Relaxed structures: LiNbO3

In LiNbO3, a fraction x of the Nb atoms was replaced by Ta. Every composition used one cell of 10 atoms with 2 of these sites, and the atoms and the lattice relaxed.

LiNbO3 (R-3), relaxed in PBE (VASP):
{"group": "R-3", "cell": {"a": 5.242, "c": 14.427}, "sites": [["Li", "6c", 0, 0, 0.357], ["Nb", "6c", 0, 0, 0.1442], ["O", "18f", 0.0148, 0.3785, 0.4226]]}
